Crystal record: Ti3Ir2NiZnAl2 (Amm2)

The starting structure is a calculated one from the Open Quantum Materials Database.

Structure relaxed by r2SCAN in our DFT code. Relaxed separately: the hybrid HSE06 (our DFT code), PBEsol (our DFT code) and r2SCAN+SOC (our DFT code).

Computing times, on virtual CPUs of a shared AMD EPYC server
Method | k-points | One run
r2SCAN (our DFT code) | 10×5×5 | 86 s on 1 CPU
PBEsol (our DFT code) | 10×5×5 | 49 s on 1 CPU
MS-B86bl (VASP) | 10×5×5 | not given
r2SCAN+SOC (our DFT code) | 10×5×5 | 87 s on 2 CPUs
HSE06 (our DFT code) | 10×5×5 | 76 s on 6 CPUs
HSE12s (our DFT code) | 10×5×5 | 81 s on 6 CPUs
One run is the wall time to compute the 9-atom cell from scratch, at fixed geometry with those k-points, plus any analysis of its bands, orbitals and charges, which differs between methods.

The properties listed below are for a state with no moment on Ni. HSE06 tends to make a metal's bands too wide and its moments too large, so a GGA is often nearer to measurement. The density of states is a broadened average over interpolated bands, and can be 20% or more from the value at the Fermi level itself.

Orthorhombic, Amm2 (No. 38), with a = 2.976 Å, b = 12.297 Å, c = 7.164 Å
Al 4e (1/2, 0.3688, 0.239)
Ti 2a (0, 0, 0.002), 4d (0, 0.1907, 0.408)
Ni 2a (0, 0, 0.605)
Zn 2b (1/2, 0, 0.333)
Ir 4e (1/2, 0.1702, 0.101)

At 0 K, r2SCAN finds no imaginary vibration in a supercell of 144 atoms.

Property | Method and value
Formation energy (eV/atom) | r2SCAN gives −0.769, HSE06 gives −0.821, PBEsol gives −0.707
Volume per atom (Å³) | r2SCAN gives 14.57, HSE06 gives 14.51, PBEsol gives 14.35, r2SCAN+SOC gives 14.55
Bulk modulus (GPa) | PBEsol gives 181
Density of states at E_F (states/eV per atom) | r2SCAN gives 0.54, HSE06 gives 0.38, PBEsol gives 0.60, r2SCAN+SOC gives 0.47
Shear modulus (GPa) | PBEsol gives 80
Debye temperature from elasticity (K) | PBEsol gives 406
Highest phonon at Γ (cm⁻¹) | PBEsol gives 358

It has no band gap in r2SCAN. It has none in HSE06 or HSE12s either.